Crystal record: Sc6SiGe2Se3 (C2/m)

Sc6SiGe2Se3 was derived from Sc2GeSe (R-3m) by replacing 33.3% of the Ge by Si in an ordered pattern.

The geometry is from r2SCAN (our DFT code, 500 eV cutoff) under symmetry constraints. Values from the hybrid HSE06 (our DFT code), PBEsol (our DFT code) and the machine-learned potential PET-OMat-S follow a separate relaxation.

Computing times, on virtual CPUs of a shared AMD EPYC server
Method | k-points | One run
r2SCAN (our DFT code) | 6×6×5 | 1.8 min on 1 CPU
PBEsol (our DFT code) | 6×6×5 | 69 s on 1 CPU
LAK (VASP) | 6×6×5 | not given
HSE06 (our DFT code) | 6×6×5 | 2.2 min on 8 CPUs
HSEsol (our DFT code) | 6×6×5 | 70 s on 8 CPUs
PET-OMat-S | n/a | under 1 s on 1 CPU
One run is the wall time to compute the 12-atom cell from scratch, at fixed geometry with those k-points, plus any analysis of its bands, orbitals and charges, which differs between methods.

HSE06 tends to make a metal's bands too wide and its moments too large, so a GGA is often nearer to measurement. The density of states is a broadened average over interpolated bands, and can be 20% or more from the value at the Fermi level itself.

Monoclinic, C2/m (No. 12), with a = 6.696 Å, b = 11.592 Å, c = 6.810 Å, β = 109.1°
Sc 4i (0.747, 0, 0.236), 8j (0.245, 0.1660, 0.236)
Si 2a (0, 0, 0)
Ge 4g (0, 1/3, 0)
Se 4h (0, 0.1668, 1/2), 2d (0, 1/2, 1/2)

Property | r2SCAN | HSE06 | PBEsol | PET-OMat-S
Formation energy (eV/atom) | −1.408 | −1.379 | −1.278 | −1.219
Volume per atom (Å³) | 20.81 | 20.76 | 19.96 | 20.92
Bulk modulus (GPa) | n/a | n/a | 82 | 73
Density of states within 0.4 eV of E_F (states/eV per atom) | 0.21 | 0.15 | 0.30 | n/a
Shear modulus (GPa) | n/a | n/a | 45 | 42
Debye temperature from elasticity (K) | n/a | n/a | 377 | 366

It has no band gap in r2SCAN, and the states at the Fermi level are mainly Sc d. It has none in HSE06 or HSEsol either. PBEsol in the program GPAW has no result, as it didn't converge within the allowed steps. LDA in the program GPAW has no result, as it didn't converge within the allowed steps.

At 0 K, r2SCAN finds no imaginary vibration at the zone centre.